Relaxed structures: La2Ru3Pt

In La2Ru3Pt, every La atom was replaced by Sc, Y, Gd or Lu. Each began in the structure of La2Ru3Pt, and the atoms and the lattice relaxed within its symmetry.

La2Ru3Pt (R-3m), relaxed in HSE06 (our DFT code):
{"group": "R-3m", "cell": {"a": 5.281, "c": 14.118}, "sites": [["La", "6c", 0, 0, 0.3823], ["Pt", "3a", 0, 0, 0], ["Ru", "9d", 0, 0.5, 0.5]]}

Sc2Ru3Pt (R-3m), relaxed in PBEsol (our DFT code):
{"group": "R-3m", "cell": {"a": 5.064, "c": 13.084}, "sites": [["Pt", "3a", 0, 0, 0], ["Ru", "9d", 0, 0.5, 0.5], ["Sc", "6c", 0, 0, 0.3795]]}

Sc2Ru3Pt (R-3m), relaxed in HSE06 (our DFT code):
{"group": "R-3m", "cell": {"a": 5.057, "c": 13.253}, "sites": [["Pt", "3a", 0, 0, 0], ["Ru", "9d", 0, 0.5, 0.5], ["Sc", "6c", 0, 0, 0.3819]]}

Y2Ru3Pt (R-3m), relaxed in r2SCAN (our DFT code):
{"group": "R-3m", "cell": {"a": 5.223, "c": 13.6}, "sites": [["Pt", "3a", 0, 0, 0], ["Ru", "9d", 0, 0.5, 0.5], ["Y", "6c", 0, 0, 0.3797]]}

Y2Ru3Pt (R-3m), relaxed in HSE06 (our DFT code):
{"group": "R-3m", "cell": {"a": 5.186, "c": 13.676}, "sites": [["Pt", "3a", 0, 0, 0], ["Ru", "9d", 0, 0.5, 0.5], ["Y", "6c", 0, 0, 0.3812]]}

Gd2Ru3Pt (R-3m), spin-polarized, relaxed in r2SCAN (our DFT code) (doubtful):
{"group": "R-3m", "cell": {"a": 5.253, "c": 13.658}, "sites": [["Gd", "6c", 0, 0, 0.3791], ["Pt", "3a", 0, 0, 0], ["Ru", "9d", 0, 0.5, 0.5]]}

Gd2Ru3Pt (R-3m), spin-polarized, relaxed in HSE06 (our DFT code):
{"group": "R-3m", "cell": {"a": 5.212, "c": 13.783}, "sites": [["Gd", "6c", 0, 0, 0.3812], ["Pt", "3a", 0, 0, 0], ["Ru", "9d", 0, 0.5, 0.5]]}

Lu2Ru3Pt (R-3m), relaxed in BEEF-vdW (VASP):
{"group": "R-3m", "cell": {"a": 5.234, "c": 13.504}, "sites": [["Lu", "6c", 0, 0, 0.3794], ["Pt", "3a", 0, 0, 0], ["Ru", "9d", 0, 0.5, 0.5]]}

Lu2Ru3Pt (R-3m), relaxed in r2SCAN (our DFT code):
{"group": "R-3m", "cell": {"a": 5.17, "c": 13.412}, "sites": [["Lu", "6c", 0, 0, 0.3796], ["Pt", "3a", 0, 0, 0], ["Ru", "9d", 0, 0.5, 0.5]]}

Lu2Ru3Pt (R-3m), relaxed in HSE06 (our DFT code):
{"group": "R-3m", "cell": {"a": 5.148, "c": 13.521}, "sites": [["Lu", "6c", 0, 0, 0.3811], ["Pt", "3a", 0, 0, 0], ["Ru", "9d", 0, 0.5, 0.5]]}

Lu2Ru3Pt (R-3m), held on the lattice of La2Ru3Pt, relaxed in PBEsol (our DFT code):
{"group": "R-3m", "cell": {"a": 5.295, "c": 13.737}, "sites": [["Lu", "6c", 0, 0, 0.3803], ["Pt", "3a", 0, 0, 0], ["Ru", "9d", 0, 0.5, 0.5]]}

Lu2Ru3Pt (R-3m), held on the lattice of La2Ru3Pt, relaxed in r2SCAN (our DFT code):
{"group": "R-3m", "cell": {"a": 5.328, "c": 13.984}, "sites": [["Lu", "6c", 0, 0, 0.3819], ["Pt", "3a", 0, 0, 0], ["Ru", "9d", 0, 0.5, 0.5]]}

Lu2Ru3Pt (R-3m), held on the lattice of La2Ru3Pt, relaxed in HSE06 (our DFT code):
{"group": "R-3m", "cell": {"a": 5.28, "c": 14.118}, "sites": [["Lu", "6c", 0, 0, 0.3838], ["Pt", "3a", 0, 0, 0], ["Ru", "9d", 0, 0.5, 0.5]]}
